Relaxed structures: MnPdGe

The outermost plane of Pd on both faces of a (10-10) film of MnPdGe was replaced by Ni, Hf or Pt. The film has 15 atoms in its cell. They relaxed, at the in-plane lattice that an earlier step gave it.

A (10-10) film of MnPdGe, about 10 Å thick, spin-polarized, relaxed in PBEsol:
15
Lattice="2.9949 0 0 0 7.0223 0 0 0 21.6073" pbc="T T F"
Ge 0 3.458 6.635
Pd 0 5.998 6.624
Mn 1.497 1.322 7.051
Mn 1.497 4.804 8.481
Ge 0 0.035 8.809
Pd 0 2.521 9.021
Mn 1.497 0.878 10.804
Ge 1.497 3.513 10.804
Pd 0 5.563 10.804
Pd 0 2.521 12.586
Ge 0 0.035 12.799
Mn 1.497 4.804 13.127
Mn 1.497 1.322 14.557
Ge 0 3.458 14.972
Pd 0 5.998 14.983

A (10-10) film of MnPdGe, about 10 Å thick, with Ni for the outermost Pd, spin-polarized, relaxed in PBEsol:
15
Lattice="2.9949 0 0 0 7.0223 0 0 0 21.3587" pbc="T T F"
Ge 0 3.513 6.531
Ni 0 5.969 6.699
Mn 1.497 1.252 6.929
Mn 1.497 4.847 8.322
Ge 0 0.04 8.714
Pd 0 2.534 8.882
Mn 1.497 0.881 10.679
Ge 1.497 3.501 10.679
Pd 0 5.535 10.679
Pd 0 2.534 12.477
Ge 0 0.04 12.645
Mn 1.497 4.847 13.037
Mn 1.497 1.252 14.43
Ni 0 5.969 14.66
Ge 0 3.513 14.828

A (10-10) film of MnPdGe, about 10 Å thick, with Hf for the outermost Pd, spin-polarized, relaxed in PBEsol:
15
Lattice="2.9949 0 0 0 7.0223 0 0 0 21.3587" pbc="T T F"
Hf 0 6.089 6.111
Ge 0 3.365 6.512
Mn 1.497 1.235 6.995
Mn 1.497 4.886 8.267
Ge 0 0.007 8.695
Pd 0 2.54 8.911
Mn 1.497 0.894 10.679
Ge 1.497 3.541 10.679
Pd 0 5.549 10.679
Pd 0 2.54 12.448
Ge 0 0.007 12.664
Mn 1.497 4.886 13.091
Mn 1.497 1.235 14.364
Ge 0 3.365 14.847
Hf 0 6.089 15.247

A (10-10) film of MnPdGe, about 10 Å thick, with Pt for the outermost Pd, spin-polarized, relaxed in PBEsol:
15
Lattice="2.9949 0 0 0 7.0223 0 0 0 21.3587" pbc="T T F"
Ge 0 3.476 6.435
Pt 0 6.031 6.567
Mn 1.497 1.296 6.848
Mn 1.497 4.79 8.352
Ge 0 0.065 8.753
Pd 0 2.536 8.828
Mn 1.497 0.888 10.679
Ge 1.497 3.449 10.679
Pd 0 5.504 10.679
Pd 0 2.536 12.531
Ge 0 0.065 12.606
Mn 1.497 4.79 13.007
Mn 1.497 1.296 14.511
Pt 0 6.031 14.791
Ge 0 3.476 14.924
